Ga4BN4Sb (R3m)

This crystal was built from Ga4BP4Sb (R3m; itself made from GaP by substitution) by replacing P by N.

Structure relaxed by r2SCAN in the program VASP. Relaxed separately: PBEsol (VASP) and the machine-learned potential MACE-MPA-0.

Computing times, on virtual CPUs of a shared AMD EPYC server
Method | k-points | One run
r2SCAN (VASP) | 12×12×12 | 3.8 min on 8 CPUs
PBEsol (VASP) | 12×12×12 | 2.2 min on 6 CPUs
MACE-MPA-0 | n/a | under 1 s on 1 CPU
One run is the wall time to compute the 10-atom cell from scratch, at fixed geometry with those k-points, plus any analysis of its bands, orbitals and charges, which differs between methods.

An atom moved by 1.3 Å as the cell relaxed, so its bonds may not be those that it was built with. The cell's proportions changed by 28% as it relaxed. A machine-learned potential finds that this structure, once disturbed, distorts and gains at least 113 meV per atom. The density of states is a broadened average over interpolated bands, and can be 20% or more from the value at the Fermi level itself.

The crystal is trigonal (R3m). Its primitive cell in extended XYZ format, in Å:
10
Lattice="-3.0592 0 0 1.5296 -2.6494 0 1.5296 0.8831 16.5334" pbc="T T T"
B -1.53 -0.883 4.563
N 0 -1.766 12.996
N 1.53 -0.883 10.354
N 0 0 7.705
N 0 -1.766 5.03
Ga 0 -1.766 14.98
Ga 1.53 -0.883 12.305
Ga 0 0 9.656
Ga 0 -1.766 7.007
Sb -1.53 -0.883 2.203

Formation energy (eV/atom): r2SCAN gives −0.254, PBEsol gives −0.247, MACE-MPA-0 gives −0.170
Volume per atom (Å³): r2SCAN gives 13.40, PBEsol gives 13.02, MACE-MPA-0 gives 13.39
Bulk modulus (GPa): MACE-MPA-0 gives 77
Density of states at E_F (states/eV per atom): r2SCAN gives 0.08, PBEsol gives 0.09

It has no band gap in r2SCAN.

At 0 K, MACE-MPA-0 finds it unstable, with imaginary vibration in a supercell of 40 atoms (down to 179i cm⁻¹).